Relaxed structures: YCrO3

Biaxial strain was applied to YCrO3 in the (001) plane. Positive strain is tensile. Indices refer to the conventional cell of the ordered crystal (Pnma). The atoms and the rest of the lattice relaxed, so that the only stress is the imposed one.

YCrO3 (Pnma), -0.5% biaxial strain in the (001) plane, spin-polarized, not the ground state, relaxed in PBE (VASP):
{"group": "Pnma", "cell": {"a": 5.554, "b": 7.553, "c": 5.292}, "sites": [["Cr", "4a", 0, 0, 0], ["O", "4c", 0.0382, 0.75, 0.1107], ["O", "8d", 0.1973, 0.5561, 0.6931], ["Y", "4c", 0.0683, 0.25, 0.4819]]}

YCrO3 (Pnma), -1% biaxial strain in the (001) plane, spin-polarized, not the ground state, relaxed in PBE (VASP):
{"group": "Pnma", "cell": {"a": 5.526, "b": 7.515, "c": 5.316}, "sites": [["Cr", "4a", 0, 0, 0], ["O", "4c", 0.0378, 0.75, 0.111], ["O", "8d", 0.1973, 0.5558, 0.6939], ["Y", "4c", 0.0672, 0.25, 0.483]]}

YCrO3 (Pnma), -1.5% biaxial strain in the (001) plane, spin-polarized, not the ground state, relaxed in PBE (VASP):
{"group": "Pnma", "cell": {"a": 5.498, "b": 7.477, "c": 5.341}, "sites": [["Cr", "4a", 0, 0, 0], ["O", "4c", 0.0373, 0.75, 0.1113], ["O", "8d", 0.1974, 0.5555, 0.6947], ["Y", "4c", 0.0661, 0.25, 0.4842]]}

YCrO3 (Pnma), -1.5% biaxial strain in the (001) plane, other dimensions held, spin-polarized, not the ground state, relaxed in PBE (VASP):
{"group": "Pnma", "cell": {"a": 5.498, "b": 7.477, "c": 5.268}, "sites": [["Cr", "4a", 0, 0, 0], ["O", "4c", 0.0363, 0.75, 0.1103], ["O", "8d", 0.1971, 0.5553, 0.6929], ["Y", "4c", 0.068, 0.25, 0.4825]]}
